CrBiSe2 (R-3m)

CrBiSe2 was modelled from CrSbS2 (P21/m) by replacing Sb by Bi, then replacing S by Se.

Method
The geometry is from r2SCAN (our DFT code, 500 eV cutoff) under symmetry constraints. Values from PBEsol (our DFT code) and the machine-learned potential SevenNet-l3i5 follow a separate relaxation.

Computing times, on virtual CPUs of a shared AMD EPYC server
Method | k-points | One run
r2SCAN (our DFT code) | 12×12×12 | 2.3 min on 4 CPUs
r2SCAN (VASP) | 12×12×12 | not given
PBEsol (our DFT code) | 12×12×12 | 2 min on 2 CPUs
HISS (our DFT code) | 7×7×7 | 36 s on 16 CPUs
HSE06 (our DFT code) | 7×7×7 | 36 s on 16 CPUs
SevenNet-l3i5 | n/a | under 1 s on 1 CPU
PBEsol+DMFT (w2dynamics) | 10×10×10 | not given
One run is the wall time to compute the 8-atom cell from scratch, at fixed geometry with those k-points, plus any analysis of its bands, orbitals and charges, which differs between methods. DMFT's k-points and times are for primitive cells, which can have fewer atoms, and one run covers its bands and all the iterations of its loop.

A machine-learned potential finds that this structure, once disturbed, distorts and gains at least 8 meV per atom. The density of states is a broadened average over interpolated bands, and can be 20% or more from the value at the Fermi level itself. Bulk CrBiSe2 was computed with one antiparallel order, which can lower its symmetry. At its relaxed geometry under PBEsol, the parallel order ends within 15 meV per magnetic atom, so the true order is left open.

Structure
The crystal is trigonal (R-3m). Its 8-atom cell in POSCAR format:
CrBiSe2
1.0
-3.1612 1.8253 -0.0421
-3.1612 -1.8253 -0.0421
1.879 0 17.1851
Se Cr Bi
4 2 2
Direct
0.1934 0.6934 0.0801
0.3066 0.8066 0.4199
0.6934 0.1934 0.5801
0.8066 0.3066 0.9199
0.5 0 0
0 0.5 0.5
0.25 0.75 0.25
0.75 0.25 0.75

Properties
Method | Formation energy (eV/atom) | Volume per atom (Å³) | Bulk modulus (GPa) | Density of states within 0.4 eV of E_F (states/eV per atom)
r2SCAN | −0.591 | 24.75 | n/a | 0.20
PBEsol | −0.362 | 23.66 | 66 | 0.35
SevenNet-l3i5 | −0.408 | 24.67 | n/a | n/a

It has no band gap in r2SCAN. Dynamical mean-field theory (PBEsol+DMFT in w2dynamics; U = 4.5 eV and J = 0.7 eV on Cr d; a static U of 3 eV on Se p) describes the paramagnet at 600 K. Such results depend on U and J, and some true Mott insulators stay metals. The paramagnet is a metal whose carriers scatter off the localised d electrons of Cr, so no mass enhancement is given. It has unscreened d moments of up to 3.2 μB.

Stability
At 0 K, PBEsol finds no imaginary vibration at the zone centre, though SevenNet-l3i5 finds almost no stiffness against one strain.